Relaxed structures: Cu3V2O8

In Cu3V2O8, one Cu atom in 6 (5-fold site) was replaced by Ru or W. All runs used one cell of 26 atoms, in which the atoms and the lattice relaxed.

Cu3V2O8 (P-1), spin-polarized, relaxed in r2SCANh:
{"group": "P-1", "cell": {"a": 5.082, "b": 5.405, "c": 6.48, "alpha": 69.32, "beta": 87.78, "gamma": 68.83}, "sites": [["Cu", "1a", 0, 0, 0], ["Cu", "2i", 0.2664, 0.1874, 0.3289], ["O", "2i", 0.138, 0.671, 0.6514], ["O", "2i", 0.2274, 0.1996, 0.0307], ["O", "2i", 0.3135, 0.6433, 0.1663], ["O", "2i", 0.3786, 0.1428, 0.6226], ["V", "2i", 0.3659, 0.3449, 0.7843]]}

Ru substituting for Cu (5-fold site) in Cu3V2O8 (P-1), 1 in 6, spin-polarized, relaxed in r2SCAN:
26
Lattice="-3.357 5.1222 -0.0733 -1.383 -2.3453 5.7357 5.5389 2.3663 6.2481" pbc="T T T"
O -2.209 3.681 0.894
O 0.048 2.63 2.267
O 0.511 0.232 3.366
O -2.664 2.507 3.586
Cu -1.432 0.845 3.796
O 2.456 2.09 4.027
Cu 0.497 5.81 4.048
V -2.421 4.042 4.368
O -0.809 4.185 4.741
V 2.799 3.609 4.911
O -1.014 1.498 5.535
Cu 0.237 2.84 5.832
O 0.682 6.35 5.935
O 0.032 -1.178 5.992
Cu 2.177 7.468 6.161
O 1.861 3.516 6.389
V -1.956 1.523 6.991
O 1.496 0.694 7.262
V 3.149 1.149 7.512
O -1.6 3.036 7.894
Ru 0.335 -0.705 7.974
Cu 2.196 4.196 8.153
O 3.42 2.684 8.344
O 0.496 5.081 8.363
O 0.794 2.525 9.747
O 3.087 1.467 10.966

Ru substituting for Cu (5-fold site) in Cu3V2O8 (P-1), 1 in 6, spin-polarized, relaxed in PBEsol (doubtful):
26
Lattice="-3.1865 4.9326 0.0439 -1.7835 -2.4307 6.0836 5.3247 2.4649 6.1937" pbc="T T T"
O -2.264 3.441 1.006
O 0.197 2.479 2.09
O -2.718 2.363 3.705
O 2.488 2.378 3.791
O 0.19 0.158 4.016
Cu -1.745 0.603 4.198
Cu 0.262 5.486 4.354
V -2.426 3.7 4.756
V 2.737 3.677 4.932
O -0.73 3.9 5.086
O -1.445 1.474 5.936
O 3.7 1.477 6.037
Cu 0.147 2.447 6.117
O -3.331 3.452 6.315
O 1.758 3.367 6.412
O 0.965 0.945 7.204
V -2.407 1.348 7.367
V 2.762 1.325 7.509
Ru 0.173 -0.568 8.045
Cu 2.004 4.279 8.138
O 0.172 4.909 8.284
O -2.163 2.733 8.549
O 3.079 2.641 8.577
O 0.372 2.613 10.292
O 2.66 1.482 11.326
Cu 0.351 4.944 12.295
